Computed properties of VTaP2 (P-3m1)

VTaP2 was built from VWP2 (P-3m1) by replacing W by Ta.

Method
We optimised the atoms and lattice with plane-wave r2SCAN in our DFT code, keeping the symmetry. For comparison we relaxed it with the hybrid HSE06 (our DFT code).

Computing times, on virtual CPUs of a shared AMD EPYC server
Method | k-points | One run
r2SCAN (our DFT code) | 14×14×6 | 23 s on 1 CPU
r2SCAN-L (VASP) | 14×14×6 | not given
r2SCAN+SOC (our DFT code) | 14×14×6 | 45 s on 1 CPU
HSE06 (our DFT code) | 11×11×5 | 33 s on 2 CPUs
HSEsol (our DFT code) | 11×11×5 | 35 s on 2 CPUs
RPA@r2SCAN (VASP) | n/a | not given
PBEsol+DMFT (w2dynamics) | 20×20×10 | not given
One run is the wall time to compute the 4-atom cell from scratch, at fixed geometry with those k-points, plus any analysis of its bands, orbitals and charges, which differs between methods. The RPA's time for a cell covers about twenty starts of its program, on the primitive cell and several k-meshes, which count as one run. DMFT's k-points and times are for primitive cells, which can have fewer atoms, and one run covers its bands and all the iterations of its loop.

The formation energy's elemental references include orthorhombic P. The plasma energy is the unscreened one, from the bands' slopes on the Fermi surface, which was sampled on a fine grid of its own, and not on the k-mesh. It is not the plasmon's energy, which is shifted by transitions between bands. Among metals that have been measured, Drude fits to optical data mostly come within 10% of such values for simple and noble metals. They are up to about 40% lower for transition metals and their compounds, and lower still for strongly correlated ones. The mean over directions is a root mean square. Spin-orbit coupling can matter with Ta: in tests on metals with 5d elements, it lowered the plasma energy by 5% typically and 17% at most. The resistivity is only the part that phonons cause in a perfect, ordered crystal, by the Boltzmann equation with harmonic phonons and no thermal expansion. In tests, half of 74 compounds measured 1.1 to 2 times r2SCAN's value, or 1.2 to 2.1 times PBEsol's, in part from their defects. A quarter measured more, carbides often several times as much, and a few about a third less than was computed. Spin-orbit coupling is left out, and can matter with Ta: in tests with Ta, W, Re, Ir and Pt, leaving it out put the resistivity 4 to 36% low. The mean over directions is the inverse of the mean conductivity, and is near a polycrystal's value. HSE06 tends to make a metal's bands too wide and its moments too large, so a GGA is often nearer to measurement.

Structure
data_VTaP2
_symmetry_space_group_name_H-M 'P-3m1'
_symmetry_Int_Tables_number 164
_cell_length_a 3.244
_cell_length_b 3.244
_cell_length_c 6.392
_cell_angle_alpha 90
_cell_angle_beta 90
_cell_angle_gamma 120
loop_
_atom_site_label
_atom_site_fract_x
_atom_site_fract_y
_atom_site_fract_z
P1 0.3333 0.6667 0.2352
V1 0 0 0
Ta1 0 0 0.5

Properties
Formation energy (eV/atom): r2SCAN gives −0.896, HSE06 gives −0.958
Volume per atom (Å³): r2SCAN gives 14.56, HSE06 gives 14.26
Resistivity from phonons at 300 K (mean over directions), in μΩ cm: r2SCAN gives 31.7
Drude plasma energy (mean over directions), in eV: r2SCAN gives 3.31

It has no band gap in r2SCAN, and the states at the Fermi level are mainly V d and Ta d. It has none in HSE06 or HSEsol either. Dynamical mean-field theory (PBEsol+DMFT in w2dynamics; U = 4.9 eV and J = 0.64 eV on V d; a static U of 2 eV on P p) describes the paramagnet at 600 K. Such results depend on U and J, and some true Mott insulators stay metals. The paramagnet is a Fermi liquid. It has a mass enhancement of 1.3 and no large unscreened d moment.

Stability
At 0 K, r2SCAN finds no imaginary vibration in a supercell of 200 atoms. The RPA's numerical error is about 5 meV per atom in a crystal with a clear gap and 15 in one without, or at times three times that, so it doesn't resolve smaller differences. In RPA@r2SCAN (VASP), at the r2SCAN geometry, this crystal's formation energy from the elements is −0.871 eV/atom.